Relaxed structures: Sr2In2AlPb

A uniaxial stress strained Sr2In2AlPb along [1-100]. Positive strain is tensile. Indices refer to the conventional cell of the ordered crystal (P3m1). The atoms and the rest of the lattice relaxed, so that the only stress is the imposed one.

Sr2In2AlPb (P3m1), +1.2% uniaxial strain along [1-100], relaxed in PBE (GPAW) (doubtful):
{"group": "Cm", "cell": {"a": 8.723, "b": 4.986, "c": 8.497, "beta": 90.09}, "sites": [["Al", "2a", 0.3335, 0, 0.6182], ["In", "2a", 0.1668, 0.5, 0.5695], ["In", "2a", 0.3335, 0, 0.0002], ["Pb", "2a", 0.1664, 0.5, 0.1211], ["Sr", "2a", 0.0011, 0, 0.8158], ["Sr", "2a", 0.4988, 0.5, 0.3352]]}

Sr2In2AlPb (P3m1), +2.4% uniaxial strain along [1-100], relaxed in PBE (GPAW) (doubtful):
{"group": "Cm", "cell": {"a": 8.826, "b": 4.983, "c": 8.414, "beta": 90.18}, "sites": [["Al", "2a", 0.3336, 0, 0.6184], ["In", "2a", 0.1671, 0.5, 0.5687], ["In", "2a", 0.3336, 0, 0.0005], ["Pb", "2a", 0.166, 0.5, 0.1216], ["Sr", "2a", 0.0022, 0, 0.8161], ["Sr", "2a", 0.4973, 0.5, 0.3346]]}

Sr2In2AlPb (P3m1), +3.6% uniaxial strain along [1-100], relaxed in PBE (GPAW) (doubtful):
{"group": "Cm", "cell": {"a": 8.93, "b": 4.98, "c": 8.327, "beta": 90.25}, "sites": [["Al", "2a", 0.3336, 0, 0.6181], ["In", "2a", 0.1676, 0.5, 0.5678], ["In", "2a", 0.3338, 0, 0.0016], ["Pb", "2a", 0.1656, 0.5, 0.1219], ["Sr", "2a", 0.0034, 0, 0.8166], ["Sr", "2a", 0.496, 0.5, 0.334]]}

Sr2In2AlPb (P3m1), +3.6% uniaxial strain along [1-100], other dimensions held, relaxed in PBE (GPAW):
{"group": "Cm", "cell": {"a": 8.93, "b": 4.976, "c": 8.613, "beta": 90.0}, "sites": [["Al", "2a", 0.3338, 0, 0.62], ["In", "2a", 0.1679, 0.5, 0.568], ["In", "2a", 0.3334, 0, 0.0002], ["Pb", "2a", 0.1654, 0.5, 0.1204], ["Sr", "2a", 0.0035, 0, 0.816], ["Sr", "2a", 0.496, 0.5, 0.3354]]}
